Li14Co2O9 (P-3)

The starting structure is that of Na14Mn2O9 (P3), with Mn replaced by Co, and Na replaced by Li.

Method
VASP relaxed the atoms and the lattice in PBE+U, with PBE PAW potentials (Li_sv, O, Co), a 520 eV cutoff, Gaussian smearing of 0.05 eV, U = 3.32 eV on Co d and 5×5×3 k-points along the computed cell's own vectors. r2SCAN was run once at that geometry, with no U, from the same starting spins. The spins are collinear and spin–orbit coupling is left out, so no moment has an orbital part. An atom's moment is the part within a sphere round it, so the atoms' moments needn't add up to the cell's. In a test, such moments on V to Ni lay typically 0.2 to 0.4 μB from measured ordered moments. In a test, a search of spin orders like the one below ended with antiparallel spins for three in four known antiferromagnets, and with parallel ones for seven in eight ferromagnets.

Computing times, on virtual CPUs of a shared server
Method | k-points | Work | Runs | Total CPU time
PBE+U (VASP) | 5×5×3 | 1 cell of 25 atoms, relaxed | 3 | 29 min
r2SCAN (VASP) | 5×5×3 | 1 cell of 25 atoms, fixed geometry | 1 | 30 min
A total includes any relaxation, mostly from another method's geometry, and further runs for band edges, spin states, other properties or references, whose cells and meshes can differ.

The PBE+U formation energy is against the pure elements, each relaxed by the same method but with no U on Co. It includes the fitted corrections of Wang et al. (2021) that the Materials Project uses: −0.687 eV for each O and −1.638 eV for each Co. In a test on known compounds, such values lay typically 0.05 eV per atom from measured enthalpies, and over 0.18 in one case of ten. It doesn't show whether the crystal is stable against other compounds.

Structure
The crystal is trigonal, P-3 (No. 147), with a = 5.779 Å, c = 8.025 Å. These and the sites are of the conventional cell, and the computed one has 25 atoms.

Element | Site | Position | Spin moment in PBE+U (μB) | Spin moment in r2SCAN (μB)
Li | 2c | 0, 0, 0.2566 | 0.00 | 0.00
Li | 6g | 0.0571, 0.3709, 0.5882 | 0.00 | 0.00
Li | 6g | 0.3578, 0.0490, 0.0934 | 0.00 | 0.00
O | 2d | 1/3, 2/3, 0.0122 | 0.07 | 0.08
O | 1a | 0, 0, 0 | 0.00 | 0.00
O | 6g | 0.0250, 0.3347, 0.3406 | 0.07 | 0.08
Co | 2d | 1/3, 2/3, 0.2554 | 2.59 | 2.53

Results
Property | Method and value
Net spin moment of the 25-atom cell | PBE+U gives 6.00 μB, r2SCAN gives 6.00 μB
Formation energy | PBE+U gives −1.965 eV/atom
Volume | PBE+U gives 9.28 Å³ per atom

In PBE+U the state given has parallel spins, and a gap at the computed k-points. Its spins started with sizes of 4 μB on Co. The crystal was first relaxed from a start with parallel spins, and one other pattern of signs was then tried at that geometry. The first state is the one given. The other had antiparallel spins that cancel, and lay within 1 meV per atom of Co of it, above or below. So small a difference leaves the true order open. The relaxation kept the symmetry of the atoms and their starting spins. Any distortions of under 0.02 Å were then averaged out.